Computed properties of ZrTaSi2 (Immm)

This crystal was built from TiTaSi2 (Pmm2; itself made from TiSi by substitution) by replacing Ti by Zr.

Method
Structure relaxed by PBEsol in the program Quantum ESPRESSO.

Computing times, on virtual CPUs of a shared server
Method | k-points | One run
PBEsol (Quantum ESPRESSO) | 12×12×12 | 1.8 min on 8 CPUs
r2SCAN (VASP) | 12×12×12 | not given
One run is the wall time to compute the 4-atom cell from scratch, at fixed geometry with those k-points, plus any analysis of its bands, orbitals and charges, which differs between methods.

A machine-learned potential finds that this structure, once disturbed, distorts and gains at least 292 meV per atom. The density of states is a broadened average over interpolated bands, and can be 20% or more from the value at the Fermi level itself. The Fermi velocity is from interpolated bands, which at times puts it 10 to 20% too low.

Properties
Formation energy (eV/atom): PBEsol gives −0.453
Volume per atom (Å³): PBEsol gives 16.45
Density of states at E_F (states/eV per atom): PBEsol gives 0.46
Mean Fermi velocity (10⁵ m/s): PBEsol gives 6.2

It has no band gap in PBEsol, and the states at the Fermi level are mainly Ta d and Zr d. The machine-learned potential SevenNet-0 has no result, as it relaxes the parent to another structure.

Stability
At 0 K, local-orbital PBE in the program CP2K finds it unstable against strain.

Structure
The crystal is orthorhombic (Immm). Its primitive cell in JSON:
{"lattice_angstrom": [[1.8529, -3.76, -2.361], [-1.8529, -3.76, 2.361], [-1.8529, 3.76, -2.361]], "species": ["Si", "Si", "Zr", "Ta"], "fractional": [[0.7034, 0.2542, 0.4492], [0.1951, 0.7458, 0.4492], [0.4492, 0.5, 0.9492], [0.9492, 0.0, 0.9492]]}